Relaxed structures: Cu2GaAlTe4

In Cu2GaAlTe4, a fraction x of the Cu atoms was replaced by Ag. Every composition used one cell of 16 atoms with 4 of these sites, and the atoms and the lattice relaxed.

Cu2GaAlTe4 (Fmm2), relaxed in HSE06 (VASP):
{"group": "Fmm2", "cell": {"a": 8.5, "b": 8.502, "c": 12.2}, "sites": [["Al", "4a", 0, 0, 0.5], ["Cu", "8b", 0.25, 0.25, 0.2501], ["Ga", "4a", 0, 0, 0], ["Te", "8c", 0, 0.2493, 0.6295], ["Te", "8d", 0.2492, 0, 0.3704]]}

Cu2GaAlTe4 (Fmm2), relaxed in PBEsol (GPAW):
{"group": "Fmm2", "cell": {"a": 8.461, "b": 8.467, "c": 11.984}, "sites": [["Al", "4a", 0, 0, 0.5001], ["Cu", "8b", 0.25, 0.25, 0.25], ["Ga", "4a", 0, 0, 0], ["Te", "8c", 0, 0.2497, 0.6331], ["Te", "8d", 0.2496, 0, 0.3669]]}

Cu2GaAlTe4 (Fmm2), relaxed in r2SCAN (VASP):
{"group": "Fmm2", "cell": {"a": 8.499, "b": 8.504, "c": 12.11}, "sites": [["Al", "4a", 0, 0, 0.5001], ["Cu", "8b", 0.25, 0.25, 0.25], ["Ga", "4a", 0, 0, 0], ["Te", "8c", 0, 0.2494, 0.6313], ["Te", "8d", 0.2493, 0, 0.3686]]}

Cu3AgGa2Al2Te8 (C2), relaxed in PBEsol (GPAW):
{"group": "C2", "cell": {"a": 8.523, "b": 12.123, "c": 8.535, "beta": 90.0}, "sites": [["Ag", "2b", 0, 0.5004, 0.5], ["Al", "4c", 0.2496, 0.7498, 0.2469], ["Cu", "2a", 0, 0.5031, 0], ["Cu", "2a", 0, 0.9995, 0], ["Cu", "2b", 0, 0.9966, 0.5], ["Ga", "4c", 0.2499, 0.25, 0.2463], ["Te", "4c", 0.0002, 0.8826, 0.2493], ["Te", "4c", 0.0008, 0.378, 0.763], ["Te", "4c", 0.2378, 0.1243, 0.5003], ["Te", "4c", 0.2496, 0.6154, 0.0005]]}

Cu3AgGa2Al2Te8 (C2), relaxed in r2SCAN (VASP):
{"group": "C2", "cell": {"a": 8.561, "b": 12.278, "c": 8.57, "beta": 90.0}, "sites": [["Ag", "2b", 0, 0.5002, 0.5], ["Al", "4c", 0.2498, 0.7499, 0.2471], ["Cu", "2a", 0, 0.5033, 0], ["Cu", "2a", 0, 0.9995, 0], ["Cu", "2b", 0, 0.9968, 0.5], ["Ga", "4c", 0.2498, 0.2499, 0.2457], ["Te", "4c", 0.0005, 0.8806, 0.2493], ["Te", "4c", 0.001, 0.376, 0.7638], ["Te", "4c", 0.2375, 0.1265, 0.5002], ["Te", "4c", 0.2494, 0.6171, 0.0013]]}

CuAgGaAlTe4 (C2), relaxed in HSE06 (VASP):
{"group": "C2", "cell": {"a": 8.613, "b": 12.582, "c": 6.091, "beta": 134.99}, "sites": [["Ag", "2b", 0, 0.25, 0.5], ["Al", "2a", 0, 0.5, 0], ["Cu", "2b", 0, 0.7499, 0.5], ["Ga", "2a", 0, 0, 0], ["Te", "4c", 0.2373, 0.6236, 0.9763], ["Te", "4c", 0.2389, 0.8764, 0.5017]]}

CuAgGaAlTe4 (C2), relaxed in PBEsol (GPAW):
{"group": "C2", "cell": {"a": 8.591, "b": 12.25, "c": 6.077, "beta": 134.98}, "sites": [["Ag", "2b", 0, 0.25, 0.5], ["Al", "2a", 0, 0.4999, 0], ["Cu", "2b", 0, 0.7499, 0.5], ["Ga", "2a", 0, 0, 0], ["Te", "4c", 0.2373, 0.6274, 0.9756], ["Te", "4c", 0.2381, 0.8726, 0.5008]]}

CuAgGaAlTe4 (C2), relaxed in r2SCAN (VASP):
{"group": "C2", "cell": {"a": 8.627, "b": 12.442, "c": 6.101, "beta": 134.99}, "sites": [["Ag", "2b", 0, 0.2504, 0.5], ["Al", "2a", 0, 0.5, 0], ["Cu", "2b", 0, 0.7496, 0.5], ["Ga", "2a", 0, 0, 0], ["Te", "4c", 0.2365, 0.6252, 0.9747], ["Te", "4c", 0.2377, 0.8748, 0.5016]]}

CuAg3Ga2Al2Te8 (C2), relaxed in PBEsol (GPAW):
{"group": "C2", "cell": {"a": 8.617, "b": 12.504, "c": 8.629, "beta": 90.02}, "sites": [["Ag", "2a", 0, 0.9946, 0], ["Ag", "2b", 0, 0.5056, 0.5], ["Ag", "2b", 0, 0.999, 0.5], ["Al", "4c", 0.2497, 0.2502, 0.7533], ["Cu", "2a", 0, 0.5013, 0], ["Ga", "4c", 0.2492, 0.25, 0.246], ["Te", "4c", 0.0003, 0.624, 0.2365], ["Te", "4c", 0.0008, 0.1273, 0.7515], ["Te", "4c", 0.2371, 0.3786, 0.9994], ["Te", "4c", 0.249, 0.3697, 0.5001]]}

CuAg3Ga2Al2Te8 (C2), relaxed in r2SCAN (VASP):
{"group": "C2", "cell": {"a": 8.644, "b": 12.753, "c": 8.651, "beta": 90.02}, "sites": [["Ag", "2a", 0, 0.9943, 0], ["Ag", "2b", 0, 0.5053, 0.5], ["Ag", "2b", 0, 0.9993, 0.5], ["Al", "4c", 0.2494, 0.25, 0.7533], ["Cu", "2a", 0, 0.5014, 0], ["Ga", "4c", 0.2493, 0.2501, 0.2456], ["Te", "4c", 0.0007, 0.6265, 0.2359], ["Te", "4c", 0.0008, 0.1299, 0.7518], ["Te", "4c", 0.2366, 0.3764, 0.9988], ["Te", "4c", 0.2496, 0.3669, 0.5003]]}

Ag2GaAlTe4 (Fmm2), relaxed in HSE06 (VASP):
{"group": "Fmm2", "cell": {"a": 8.645, "b": 8.647, "c": 13.189}, "sites": [["Ag", "8b", 0.25, 0.25, 0.2501], ["Al", "4a", 0, 0, 0.5], ["Ga", "4a", 0, 0, 0], ["Te", "8c", 0, 0.2492, 0.6171], ["Te", "8d", 0.2491, 0, 0.3828]]}

Ag2GaAlTe4 (Fmm2), relaxed in PBEsol (GPAW):
{"group": "Fmm2", "cell": {"a": 8.642, "b": 8.647, "c": 12.777}, "sites": [["Ag", "8b", 0.25, 0.25, 0.25], ["Al", "4a", 0, 0, 0.5001], ["Ga", "4a", 0, 0, 0], ["Te", "8c", 0, 0.2497, 0.621], ["Te", "8d", 0.2496, 0, 0.3789]]}

Ag2GaAlTe4 (Fmm2), relaxed in r2SCAN (VASP):
{"group": "Fmm2", "cell": {"a": 8.655, "b": 8.658, "c": 13.104}, "sites": [["Ag", "8b", 0.25, 0.25, 0.25], ["Al", "4a", 0, 0, 0.5002], ["Ga", "4a", 0, 0, 0.9997], ["Te", "8c", 0, 0.2494, 0.6182], ["Te", "8d", 0.2491, 0, 0.3818]]}
